Relaxed structures: HgTeSe2

Sheets with different numbers of (100) layers were taken from layered HgTeSe2, stacked as in the bulk. Indices refer to the conventional cell of the ordered crystal (C2/m). Each sheet stands free in vacuum, and its atoms and in-plane lattice relaxed.

HgTeSe2 (C2/m), relaxed in LDA (CP2K) (doubtful: it relaxed to a cell whose proportions differ from the given one's by over 8%):
{"group": "C2/m", "cell": {"a": 7.441, "b": 4.003, "c": 7.318, "beta": 109.98}, "sites": [["Hg", "2a", 0, 0, 0], ["Se", "4i", 0.1902, 0, 0.7662], ["Te", "2d", 0, 0.5, 0.5]]}

A sheet of HgTeSe2 (C2/m), 1 layer, relaxed in HSE06+D3 (VASP):
4
Lattice="6.682 0 0 0 3.9649 0 0 0 15.6828" pbc="T T F"
Se 4.713 0 6.373
Hg 0 0 7.841
Te 3.341 1.982 7.841
Se 1.969 0 9.31

A sheet of HgTeSe2 (C2/m), 1 layer, relaxed in rVV10 (our DFT code):
4
Lattice="6.6723 0 0 0 4.0246 0 0 0 15.6828" pbc="T T F"
Se 4.709 0 6.285
Hg 0 0 7.841
Te 3.336 2.012 7.841
Se 1.964 0 9.397

A sheet of HgTeSe2 (C2/m), 1 layer, relaxed in r2SCAN+D3(BJ) (our DFT code):
4
Lattice="6.5288 0 0 0 3.9628 0 0 0 15.6828" pbc="T T F"
Se 4.612 0 6.311
Hg 0 0 7.841
Te 3.264 1.981 7.841
Se 1.917 0 9.372

A sheet of HgTeSe2 (C2/m), 1 layer, relaxed in LDA (CP2K):
4
Lattice="6.416 0 0 0 3.9096 0 0 0 15.6828" pbc="T T F"
Se 4.523 0 6.292
Hg 0 0 7.841
Te 3.208 1.955 7.841
Se 1.893 0 9.391

A sheet of HgTeSe2 (C2/m), 2 layers, relaxed in HSE06+D3 (VASP):
8
Lattice="7.2313 0 0 0 3.95 0 0 0 19.4231" pbc="T T F"
Se 5.14 0 6.432
Te 3.638 1.975 7.683
Hg 7.16 0 7.893
Se 2.14 0 9.048
Se 6.271 1.975 10.375
Hg 1.252 1.975 11.53
Te 4.774 0 11.74
Se 3.271 1.975 12.992

A sheet of HgTeSe2 (C2/m), 2 layers, relaxed in rVV10 (our DFT code):
8
Lattice="7.3083 0 0 0 4.0326 0 0 0 19.4231" pbc="T T F"
Se 5.244 0 6.361
Te 3.723 2.016 7.684
Hg 0.001 0 7.876
Se 2.23 0 9.139
Se 6.271 2.016 10.285
Hg 1.192 2.016 11.547
Te 4.778 0 11.739
Se 3.257 2.016 13.062

A sheet of HgTeSe2 (C2/m), 2 layers, relaxed in r2SCAN+D3(BJ) (our DFT code):
8
Lattice="7.214 0 0 0 3.9522 0 0 0 19.4231" pbc="T T F"
Se 5.151 0 6.424
Te 3.634 1.976 7.7
Hg 7.16 0 7.905
Se 2.141 0 9.102
Se 6.251 1.976 10.321
Hg 1.231 1.976 11.518
Te 4.757 0 11.723
Se 3.24 1.976 12.999

A sheet of HgTeSe2 (C2/m), 2 layers, relaxed in LDA (CP2K):
8
Lattice="7.1555 0 0 0 3.9398 0 0 0 19.4231" pbc="T T F"
Se 5.103 0 6.526
Te 3.621 1.97 7.799
Hg 7.089 0 8.061
Se 2.165 0 9.233
Se 6.159 1.97 10.19
Hg 1.234 1.97 11.362
Te 4.702 0 11.625
Se 3.22 1.97 12.897

A sheet of HgTeSe2 (C2/m), 3 layers, relaxed in HSE06+D3 (VASP):
12
Lattice="7.2932 0 0 0 3.9538 0 0 0 23.1634" pbc="T T F"
Se 5.172 0 6.391
Te 3.652 1.977 7.638
Hg 7.23 0 7.797
Se 2.135 0 8.974
Se 6.33 1.977 10.3
Te 4.837 0 11.582
Hg 1.19 1.977 11.582
Se 3.344 1.977 12.863
Se 0.245 0 14.189
Hg 2.444 0 15.366
Te 6.021 1.977 15.525
Se 4.502 0 16.772

A sheet of HgTeSe2 (C2/m), 3 layers, relaxed in rVV10 (our DFT code):
12
Lattice="7.3846 0 0 0 4.0496 0 0 0 23.1634" pbc="T T F"
Se 5.31 0 6.362
Te 3.772 2.025 7.667
Hg 0.026 0 7.836
Se 2.26 0 9.101
Se 6.391 2.025 10.214
Te 4.897 0 11.582
Hg 1.205 2.025 11.582
Se 3.404 2.025 12.949
Se 0.15 0 14.062
Hg 2.384 0 15.327
Te 6.023 2.025 15.496
Se 4.485 0 16.801

A sheet of HgTeSe2 (C2/m), 3 layers, relaxed in r2SCAN+D3(BJ) (our DFT code):
12
Lattice="7.3042 0 0 0 3.9601 0 0 0 23.1634" pbc="T T F"
Se 5.197 0 6.446
Te 3.659 1.98 7.706
Hg 7.247 0 7.872
Se 2.137 0 9.075
Se 6.345 1.98 10.277
Te 4.844 0 11.582
Hg 1.192 1.98 11.582
Se 3.344 1.98 12.886
Se 0.247 0 14.089
Hg 2.441 0 15.291
Te 6.029 1.98 15.457
Se 4.491 0 16.718

A sheet of HgTeSe2 (C2/m), 3 layers, relaxed in LDA (CP2K):
12
Lattice="7.1924 0 0 0 3.963 0 0 0 23.1634" pbc="T T F"
Se 5.107 0 6.644
Te 3.611 1.981 7.912
Hg 7.135 0 8.126
Se 2.152 0 9.341
Se 6.205 1.981 10.23
Te 4.77 0 11.582
Hg 1.174 1.981 11.582
Se 3.335 1.981 12.933
Se 0.195 0 13.822
Hg 2.405 0 15.037
Te 5.929 1.981 15.251
Se 4.434 0 16.519

A sheet of HgTeSe2 (C2/m), 5 layers, relaxed in HSE06+D3 (VASP):
20
Lattice="7.3501 0 0 0 3.9569 0 0 0 30.644" pbc="T T F"
Se 5.167 0 6.336
Te 3.638 1.978 7.565
Hg 7.235 0 7.734
Se 2.102 0 8.884
Se 6.346 1.978 10.214
Hg 1.18 1.978 11.449
Te 4.832 0 11.487
Se 3.328 1.978 12.745
Se 0.235 0 14.054
Hg 2.399 0 15.322
Te 6.074 1.978 15.322
Se 4.563 0 16.59
Se 1.47 1.978 17.899
Te 7.316 0 19.157
Hg 3.618 1.978 19.195
Se 5.803 1.978 20.43
Se 2.696 0 21.76
Hg 4.914 0 22.91
Te 1.161 1.978 23.079
Se 6.981 0 24.308

A sheet of HgTeSe2 (C2/m), 5 layers, relaxed in rVV10 (our DFT code):
20
Lattice="7.448 0 0 0 4.0666 0 0 0 30.644" pbc="T T F"
Se 5.343 0 6.37
Te 3.8 2.033 7.656
Hg 0.012 0 7.827
Se 2.266 0 9.066
Se 6.454 2.033 10.189
Te 4.941 0 11.54
Hg 1.237 2.033 11.519
Se 3.441 2.033 12.893
Se 0.214 0 13.964
Hg 2.431 0 15.322
Te 6.155 2.033 15.322
Se 4.648 0 16.68
Se 1.421 2.033 17.751
Te 7.369 0 19.104
Hg 3.626 2.033 19.125
Se 5.856 2.033 20.455
Se 2.596 0 21.578
Hg 4.85 0 22.817
Te 1.062 2.033 22.988
Se 6.967 0 24.274

A sheet of HgTeSe2 (C2/m), 5 layers, relaxed in r2SCAN+D3(BJ) (our DFT code):
20
Lattice="7.369 0 0 0 3.9662 0 0 0 30.644" pbc="T T F"
Se 5.209 0 6.474
Te 3.662 1.983 7.715
Hg 7.272 0 7.89
Se 2.117 0 9.064
Se 6.373 1.983 10.275
Hg 1.187 1.983 11.535
Te 4.849 0 11.566
Se 3.336 1.983 12.851
Se 0.242 0 14.029
Hg 2.405 0 15.322
Te 6.09 1.983 15.322
Se 4.569 0 16.615
Se 1.474 1.983 17.793
Te 7.33 0 19.078
Hg 3.623 1.983 19.109
Se 5.806 1.983 20.369
Se 2.694 0 21.58
Hg 4.907 0 22.754
Te 1.148 1.983 22.929
Se 6.97 0 24.17

A sheet of HgTeSe2 (C2/m), 5 layers, relaxed in LDA (CP2K):
20
Lattice="7.253 0 0 0 3.9816 0 0 0 30.644" pbc="T T F"
Se 5.076 0 6.901
Te 3.578 1.991 8.15
Hg 7.119 0 8.369
Se 2.095 0 9.555
Se 6.204 1.991 10.463
Te 4.744 0 11.802
Hg 1.152 1.991 11.763
Se 3.303 1.991 13.143
Se 0.193 0 13.97
Hg 2.367 0 15.322
Te 5.994 1.991 15.322
Se 4.542 0 16.674
Se 1.431 1.991 17.501
Te 7.244 0 18.842
Hg 3.583 1.991 18.881
Se 5.784 1.991 20.181
Se 2.64 0 21.089
Hg 4.869 0 22.275
Te 1.156 1.991 22.494
Se 6.912 0 23.743
